Relaxed structures: Zr3Ti3V4Si6

One point defect at a time was put into Zr3Ti3V4Si6: Si vacancy (next to 2 Si, 2 Ti, 4 V and 3 Zr); V interstitial. The perfect cell has 32 atoms. Its lattice was held, and the atoms relaxed.

Zr3Ti3V4Si6 (Amm2), relaxed in r2SCAN:
{"group": "Amm2", "cell": {"a": 5.044, "b": 12.997, "c": 7.495}, "sites": [["Si", "2a", 0, 0, 0.3912], ["Si", "2b", 0.5, 0, 0.5884], ["Si", "4d", 0, 0.204, 0.8017], ["Si", "4e", 0.5, 0.1971, 0.2041], ["Ti", "2b", 0.5, 0, 0.2474], ["Ti", "4d", 0, 0.125, 0.1265], ["V", "8f", 0.2488, 0.1667, 0.5006], ["Zr", "2a", 0, 0, 0.7511], ["Zr", "4e", 0.5, 0.1241, 0.8776]]}

Zr3Ti3V4Si6 (Amm2), relaxed in PBEsol:
{"group": "Amm2", "cell": {"a": 5.005, "b": 12.915, "c": 7.451}, "sites": [["Si", "2a", 0, 0, 0.608], ["Si", "2b", 0.5, 0, 0.4128], ["Si", "4d", 0, 0.2045, 0.1988], ["Si", "4e", 0.5, 0.1976, 0.7954], ["Ti", "2b", 0.5, 0, 0.7542], ["Ti", "4d", 0, 0.1243, 0.8743], ["V", "8f", 0.249, 0.1667, 0.4993], ["Zr", "2a", 0, 0, 0.2476], ["Zr", "4e", 0.5, 0.1233, 0.1216]]}

A neutral Si vacancy (next to 2 Si, 2 Ti, 4 V and 3 Zr) in Zr3Ti3V4Si6 (Amm2), 32-atom cell, relaxed in r2SCAN:
31
Lattice="0 0 -7.4955 -5.0441 6.4983 -3.7477 5.0441 6.4983 -3.7477" pbc="T T T"
Ti 0 8.103 -12.157
V -1.247 10.856 -11.252
V 1.247 10.856 -11.252
Zr -2.523 4.92 -10.327
Zr 2.523 4.92 -10.327
Zr -2.607 8.174 -10.289
Zr 2.607 8.174 -10.289
Si 0 9.171 -9.746
Zr 0 6.53 -9.395
Ti 0 11.392 -8.428
Si -2.512 6.512 -8.152
Si 2.512 6.512 -8.152
V -1.264 4.329 -7.544
V 1.264 4.329 -7.544
V -1.235 8.655 -7.471
V 1.235 8.655 -7.471
Si 0 6.437 -6.652
Si 0 10.365 -5.983
Zr 0 0.065 -5.635
Ti -2.534 6.518 -5.583
Ti 2.534 6.518 -5.583
Si -2.565 3.948 -5.271
Si 2.565 3.948 -5.271
Si -2.483 9.075 -5.26
Si 2.483 9.075 -5.26
Ti 0 4.41 -4.943
V -1.283 2.14 -3.682
V 1.283 2.14 -3.682
Si 0 0.004 -2.931
Si 0 3.886 -2.322
Ti 0 1.673 -1.01

A neutral Si vacancy (next to 2 Si, 2 Ti, 4 V and 3 Zr) in Zr3Ti3V4Si6 (Amm2), 32-atom cell, relaxed in PBEsol:
31
Lattice="0 0 -7.4506 -5.005 6.4573 -3.7253 5.005 6.4573 -3.7253" pbc="T T T"
Ti 0 8.047 -12.081
V -1.239 10.786 -11.186
V 1.239 10.786 -11.186
Zr -2.504 4.898 -10.27
Zr 2.504 4.898 -10.27
Zr -2.587 8.112 -10.233
Zr 2.587 8.112 -10.233
Si 0 9.118 -9.685
Zr 0 6.488 -9.35
Ti 0 11.331 -8.372
Si -2.491 6.468 -8.094
Si 2.491 6.468 -8.094
V -1.25 4.299 -7.496
V 1.25 4.299 -7.496
V -1.227 8.6 -7.428
V 1.227 8.6 -7.428
Si 0 6.399 -6.619
Si 0 10.299 -5.945
Zr 0 0.072 -5.61
Ti -2.511 6.474 -5.536
Ti 2.511 6.474 -5.536
Si -2.548 3.917 -5.241
Si 2.548 3.917 -5.241
Si -2.468 9.022 -5.233
Si 2.468 9.022 -5.233
Ti 0 4.396 -4.908
V -1.269 2.13 -3.667
V 1.269 2.13 -3.667
Si 0 0.006 -2.918
Si 0 3.854 -2.302
Ti 0 1.655 -0.99

A neutral V interstitial in Zr3Ti3V4Si6 (Amm2), 32-atom cell, relaxed in r2SCAN:
{"group": "Imm2", "cell": {"a": 10.088, "b": 12.997, "c": 7.495}, "sites": [["Si", "2a", 0, 0, 0.4016], ["Si", "2b", 0, 0.5, 0.868], ["Si", "4c", 0.2444, 0, 0.5907], ["Si", "4d", 0, 0.196, 0.8212], ["Si", "4d", 0, 0.2928, 0.2966], ["Si", "8e", 0.2445, 0.1983, 0.208], ["Ti", "4c", 0.2499, 0.5, 0.7508], ["Ti", "4d", 0, 0.1182, 0.1338], ["Ti", "4d", 0, 0.3487, 0.6347], ["V", "2b", 0, 0.5, 0.5326], ["V", "8e", 0.1232, 0.1669, 0.5049], ["V", "8e", 0.1251, 0.3332, 0.0029], ["Zr", "2a", 0, 0, 0.7588], ["Zr", "2b", 0, 0.5, 0.2151], ["Zr", "8e", 0.2459, 0.3772, 0.3824]]}

A neutral V interstitial in Zr3Ti3V4Si6 (Amm2), 32-atom cell, relaxed in PBEsol:
{"group": "Imm2", "cell": {"a": 10.01, "b": 12.915, "c": 7.451}, "sites": [["Si", "2a", 0, 0, 0.4024], ["Si", "2b", 0, 0.5, 0.8675], ["Si", "4c", 0.2442, 0, 0.5898], ["Si", "4d", 0, 0.196, 0.8216], ["Si", "4d", 0, 0.2928, 0.2967], ["Si", "8e", 0.2445, 0.1986, 0.2083], ["Ti", "4c", 0.2498, 0, 0.2494], ["Ti", "4d", 0, 0.1176, 0.1335], ["Ti", "4d", 0, 0.3486, 0.6352], ["V", "2b", 0, 0.5, 0.53], ["V", "8e", 0.1232, 0.167, 0.5052], ["V", "8e", 0.125, 0.3334, 0.0029], ["Zr", "2a", 0, 0, 0.7603], ["Zr", "2b", 0, 0.5, 0.2146], ["Zr", "8e", 0.246, 0.3778, 0.3828]]}
